Relaxed structures: Hf4TaS6Te4

One point defect at a time was put into Hf4TaS6Te4: S interstitial; Te interstitial. The perfect cell has 45 atoms. Its lattice was held, and the atoms relaxed.

A neutral S interstitial in Hf4TaS6Te4 (P-3m1), 45-atom cell, relaxed in r2SCAN+D3(BJ):
{"group": "P-31m", "cell": {"a": 6.409, "c": 31.457}, "sites": [["Hf", "2e", 0, 0, 0.1984], ["Hf", "2e", 0, 0, 0.373], ["Hf", "4h", "1/3", "2/3", 0.1985], ["Hf", "4h", "1/3", "2/3", 0.3733], ["S", "1b", 0, 0, 0.5], ["S", "6k", 0, 0.3331, 0.3311], ["S", "6k", 0, 0.3333, 0.7595], ["S", "6k", 0, 0.3333, 0.9567], ["Ta", "1a", 0, 0, 0], ["Ta", "2c", "1/3", "2/3", 0], ["Te", "6k", 0, 0.3334, 0.1378], ["Te", "6k", 0, 0.335, 0.5655]]}

A neutral S interstitial in Hf4TaS6Te4 (P-3m1), 45-atom cell, relaxed in rVV10:
{"group": "P-31m", "cell": {"a": 6.485, "c": 31.406}, "sites": [["Hf", "2e", 0, 0, 0.1984], ["Hf", "2e", 0, 0, 0.3726], ["Hf", "4h", "1/3", "2/3", 0.1984], ["Hf", "4h", "1/3", "2/3", 0.3719], ["S", "1b", 0, 0, 0.5], ["S", "6k", 0, 0.3315, 0.3297], ["S", "6k", 0, 0.3333, 0.956], ["S", "6k", 0, 0.3333, 0.7591], ["Ta", "1a", 0, 0, 0], ["Ta", "2c", "1/3", "2/3", 0], ["Te", "6k", 0, 0.3333, 0.1366], ["Te", "6k", 0, 0.3388, 0.5652]]}

A neutral Te interstitial in Hf4TaS6Te4 (P-3m1), 45-atom cell, relaxed in r2SCAN+D3(BJ):
{"group": "P-31m", "cell": {"a": 6.409, "c": 31.457}, "sites": [["Hf", "2e", 0, 0, 0.194], ["Hf", "2e", 0, 0, 0.3653], ["Hf", "4h", "1/3", "2/3", 0.194], ["Hf", "4h", "1/3", "2/3", 0.3645], ["S", "6k", 0, 0.3319, 0.323], ["S", "6k", 0, 0.3333, 0.9569], ["S", "6k", 0, 0.3334, 0.7641], ["Ta", "1a", 0, 0, 0], ["Ta", "2c", "1/3", "2/3", 0], ["Te", "1b", 0, 0, 0.5], ["Te", "6k", 0, 0.3333, 0.1336], ["Te", "6k", 0, 0.3388, 0.5744]]}

A neutral Te interstitial in Hf4TaS6Te4 (P-3m1), 45-atom cell, relaxed in rVV10:
{"group": "P-31m", "cell": {"a": 6.485, "c": 31.406}, "sites": [["Hf", "2e", 0, 0, 0.1943], ["Hf", "2e", 0, 0, 0.3658], ["Hf", "4h", "1/3", "2/3", 0.1943], ["Hf", "4h", "1/3", "2/3", 0.3636], ["S", "6k", 0, 0.3299, 0.3223], ["S", "6k", 0, 0.3333, 0.9562], ["S", "6k", 0, 0.3334, 0.7634], ["Ta", "1a", 0, 0, 0], ["Ta", "2c", "1/3", "2/3", 0], ["Te", "1b", 0, 0, 0.5], ["Te", "6k", 0, 0.3333, 0.1329], ["Te", "6k", 0, 0.3436, 0.5734]]}
